Relaxed structures: KLaNbRuO6

A uniaxial stress strained KLaNbRuO6 along [111]. Positive strain is tensile. The atoms and the rest of the lattice relaxed, so that the only stress is the imposed one.

KLaNbRuO6 (F-43m), -3% uniaxial strain along [111], spin-polarized, relaxed in PBEsol (VASP):
{"group": "R3m", "cell": {"a": 5.639, "c": 13.248}, "sites": [["K", "3a", 0, 0, 0.2514], ["La", "3a", 0, 0, 0.7457], ["Nb", "3a", 0, 0, 0.0012], ["O", "9b", 0.0018, 0.5009, 0.7506], ["O", "9b", 0.1678, 0.3355, 0.5832], ["Ru", "3a", 0, 0, 0.5001]]}

KLaNbRuO6 (F-43m), -1.5% uniaxial strain along [111], spin-polarized, relaxed in PBEsol (VASP):
{"group": "R3m", "cell": {"a": 5.607, "c": 13.453}, "sites": [["K", "3a", 0, 0, 0.2505], ["La", "3a", 0, 0, 0.7463], ["Nb", "3a", 0, 0, 0.0006], ["O", "9b", 0.0013, 0.5007, 0.7503], ["O", "9b", 0.1671, 0.3342, 0.5839], ["Ru", "3a", 0, 0, 0.5002]]}

KLaNbRuO6 (F-43m), +1.5% uniaxial strain along [111], spin-polarized, relaxed in PBEsol (VASP):
{"group": "R3m", "cell": {"a": 5.554, "c": 13.863}, "sites": [["K", "3a", 0, 0, 0.749], ["La", "3a", 0, 0, 0.237], ["Nb", "3a", 0, 0, 0.9999], ["O", "9b", 0.0056, 0.5028, 0.7529], ["O", "9b", 0.1673, 0.3345, 0.5847], ["Ru", "3a", 0, 0, 0.5012]]}

KLaNbRuO6 (F-43m), +3% uniaxial strain along [111], spin-polarized, relaxed in PBEsol (VASP):
{"group": "R3m", "cell": {"a": 5.528, "c": 14.068}, "sites": [["K", "3a", 0, 0, 0.7488], ["La", "3a", 0, 0, 0.2324], ["Nb", "3a", 0, 0, 0.0002], ["O", "9b", 0.0063, 0.5032, 0.7536], ["O", "9b", 0.1671, 0.3343, 0.5853], ["Ru", "3a", 0, 0, 0.5017]]}

KLaNbRuO6 (F-43m), +3% uniaxial strain along [111], other dimensions held, spin-polarized, relaxed in PBEsol (VASP):
{"group": "R3m", "cell": {"a": 5.576, "c": 14.068}, "sites": [["K", "3a", 0, 0, 0.2517], ["La", "3a", 0, 0, 0.7693], ["Nb", "3a", 0, 0, 0.0004], ["O", "9b", 0.0016, 0.5008, 0.7479], ["O", "9b", 0.1708, 0.3415, 0.5789], ["Ru", "3a", 0, 0, 0.498]]}
